Zr6Zn4InSn (I4/mmm)

Zr6Zn4InSn was built from Hf3Zn2In (P4/mmm) by replacing Hf by Zr, then replacing 50% of the In by Sn in an ordered pattern.

How was it computed?
The DFT code relaxed the cell in r2SCAN, with the DFT code's soft PAW datasets, plane waves to 500 eV, Gaussian smearing of 0.1 eV. A copy was also relaxed with the hybrid HSE06, PBEsol and the machine-learned potential PET-OMAD-S.

Computing times, on virtual CPUs of a shared AMD EPYC server
Method | k-points | One run
r2SCAN | 8×8×8 | 1.7 min on 1 CPU
PBEsol | 8×8×8 | 76 s on 1 CPU
r2SCAN+D3(BJ) | 8×8×8 | 53 s on 1 CPU
HSE06 | 8×8×8 | 57 s on 16 CPUs
PET-OMAD-S | n/a | under 1 s on 1 CPU
One run is the wall time to compute the 12-atom cell from scratch, at fixed geometry with those k-points, plus any analysis of its bands, orbitals and charges, which differs between methods.

HSE06 tends to make a metal's bands too wide and its moments too large, so a GGA is often nearer to measurement. The density of states is a broadened average over interpolated bands, and can be 20% or more from the value at the Fermi level itself.

Where are the atoms?
Tetragonal, I4/mmm (No. 139), with a = 4.381 Å, c = 24.414 Å
Zn 4e (0, 0, 0.3286), 4e (0, 0, 0.1716)
Sn 2b (0, 0, 1/2)
In 2a (0, 0, 0)
Zr 4d (0, 1/2, 1/4), 8g (0, 1/2, 0.0949)

What is known of its stability?
At 0 K, r2SCAN finds no imaginary vibration at the zone centre. Its r2SCAN energy of mixing from Zr3Zn2In and Zr3Zn2Sn in the P4/mmm structure is −11 meV/atom.

What does the calculation predict?
Property | r2SCAN | HSE06 | PBEsol | PET-OMAD-S
Formation energy (eV/atom) | −0.340 | −0.308 | −0.337 | −0.353
Volume per atom (Å³) | 19.52 | 19.60 | 18.93 | 18.93
Bulk modulus (GPa) | n/a | n/a | 110 | 105
Density of states within 0.4 eV of E_F (states/eV per atom) | 0.72 | 0.60 | 0.74 | n/a
Shear modulus (GPa) | n/a | n/a | 49 | 45
Debye temperature from elasticity (K) | n/a | n/a | 317 | 305

It has no band gap in r2SCAN, and the states at the Fermi level are mainly Zr d. It has none in HSE06 either.